Relaxed structures: SbO2

Films of SbO2 with (001) faces were cut to different thicknesses. Each has the bulk's composition, and bare surfaces. The in-plane lattice was held at the bulk's, and all atoms relaxed.

SbO2 (C2/c), relaxed in PBEsol (VASP):
{"group": "C2/c", "cell": {"a": 12.048, "b": 4.874, "c": 5.396, "beta": 104.95}, "sites": [["O", "8f", 0.0934, 0.4127, 0.4682], ["O", "8f", 0.1878, 0.0552, 0.1693], ["Sb", "4d", 0.25, 0.25, 0.5], ["Sb", "4e", 0, 0.2792, 0.75]]}

The (001) surface of SbO2 (C2/c), 3.9 Å film, relaxed in PBEsol (VASP):
9
Lattice="4.8743 0 0 -2.4372 6.0242 0 0 0 15.9395" pbc="T T F"
Sb 0.937 1.964 6.748
O 0.77 4.019 6.795
O -1.531 5.934 6.792
O 2.863 1.979 7.26
Sb -0.376 4.981 7.97
O 0.425 1.959 8.68
O -1.531 4.028 9.147
O 0.77 5.943 9.144
Sb 3.374 1.974 9.191

The (001) surface of SbO2 (C2/c), 6.5 Å film, relaxed in PBEsol (VASP):
15
Lattice="4.8743 0 0 -2.4372 6.0242 0 0 0 18.5465" pbc="T T F"
O 2.025 1.067 5.987
O 0.569 4.331 6.32
Sb 1.31 2.641 6.926
Sb -0.922 5.495 7.146
O -0.049 1.434 7.656
O 2.591 3.032 8.325
O 2.53 0.1 8.709
Sb 3.656 1.621 9.273
O -0.093 3.142 9.837
O 4.721 0.21 10.221
O 2.486 1.808 10.89
Sb 0.922 3.772 11.401
Sb 1.127 0.601 11.62
O -0.569 4.936 12.227
O 0.412 2.175 12.559

The (001) surface of SbO2 (C2/c), 9.1 Å film, relaxed in PBEsol (VASP):
21
Lattice="4.8743 0 0 -2.4372 6.0242 0 0 0 21.1535" pbc="T T F"
O 1.959 0.314 6.124
O 0.364 3.787 6.377
Sb 1.176 2.025 6.677
Sb -0.905 4.882 7.551
O -0.051 1.005 7.779
O 2.502 2.606 7.959
O 0.33 5.762 8.959
Sb 3.612 1.557 9.252
O -0.372 3.334 9.373
O -0.157 0.532 10.522
O 2.28 2.015 10.632
Sb 0.97 4.286 10.577
O -0.372 5.238 11.78
Sb 1.175 0.99 11.901
O 0.33 2.81 12.195
O -2.372 5.965 13.195
O 2.386 1.542 13.375
Sb -0.905 3.689 13.602
Sb 3.613 0.522 14.476
O 0.364 4.784 14.776
O -0.479 2.233 15.03
